Monoclinic Ge4Sb2Te5Se from first principles

Ge4Sb2Te5Se was derived from Ge2SbSe3 (P21/m) by replacing 83.3% of the Se by Te in an ordered pattern.

Structure relaxed by r2SCAN+rVV10 in a DFT program. Relaxed separately: rVV10.

Computing times, on virtual CPUs of a shared AMD EPYC server
Method | k-points | One run
r2SCAN+rVV10 | 4×9×3 | 1.7 min on 2 CPUs
rVV10 | 4×9×3 | 2.4 min on 1 CPU
r2SCAN | 4×9×3 | 95 s on 1 CPU
HSE06 | 4×9×3 | 1.9 min on 8 CPUs
HISS+SOC | 4×9×3 | 10 min on 16 CPUs
One run is the wall time to compute the 12-atom cell from scratch, at fixed geometry with those k-points, plus any analysis of its bands, orbitals and charges, which differs between methods.

The density of states is a broadened average over interpolated bands, and can be 20% or more from the value at the Fermi level itself.

The crystal is monoclinic, Pm (No. 6), with a = 8.591 Å, b = 3.948 Å, c = 10.433 Å, β = 90.7°. Its sites are Ge 1b (0.005, 1/2, 0.1549), 1a (0.970, 0, 0.8578), 1b (0.630, 1/2, 0.4605), 1a (0.371, 0, 0.5334); Te 1b (0.167, 1/2, 0.5711), 1a (0.835, 0, 0.4231), 1b (0.174, 1/2, 0.9311), 1b (0.486, 1/2, 0.2019), 1a (0.522, 0, 0.7991); Se 1a (0.835, 0, 0.0695); Sb 1b (0.735, 1/2, 0.7208), 1a (0.270, 0, 0.2769).

Method | Formation energy (eV/atom) | Volume per atom (Å³) | Density of states within 0.4 eV of E_F (states/eV per atom)
r2SCAN+rVV10 | −0.014 | 29.49 | 0.24
rVV10 | −0.032 | 30.92 | 0.29

It has no band gap in r2SCAN+rVV10, and the states at the Fermi level are mainly Te p and Sb p. It has none in HSE06 or HISS+SOC either.